Tetragonal VFe2Co from first principles

The starting structure is that of VFe (Pm-3m), with half of the V replaced by Co in one ordered arrangement.

How was it computed?
We optimised the atoms and lattice with plane-wave PBEsol, keeping the symmetry. For comparison we relaxed it with the machine-learned potential MACE-MPA-0.

Computing times, on virtual CPUs of a shared Intel Xeon (Granite Rapids) server
Method | k-points | One run
PBEsol | 12×12×7 | 72 s on 2 CPUs
r2SCAN | 12×12×7 | 66 s on 2 CPUs
MACE-MPA-0 | n/a | under 1 s on 1 CPU
One run is the wall time to compute the 4-atom cell from scratch, at fixed geometry with those k-points, plus any analysis of its bands, orbitals and charges, which differs between methods.

The spins were started parallel, and another order may lie lower.

Where are the atoms?
The crystal is tetragonal (P4/mmm). Its primitive cell in extended XYZ format, in Å:
4
Lattice="2.8634 0 0 0 2.8634 0 0 0 5.4376" pbc="T T T"
V 1.432 1.432 2.719
Fe 0 0 4.073
Fe 0 0 1.364
Co 1.432 1.432 0

What does the calculation predict?
Formation energy (eV/atom): MACE-MPA-0 gives −0.061
Volume per atom (Å³): MACE-MPA-0 gives 11.87
Bulk modulus (GPa): MACE-MPA-0 gives 190

What is known of its stability?
At 0 K, PBEsol finds no imaginary vibration at the zone centre.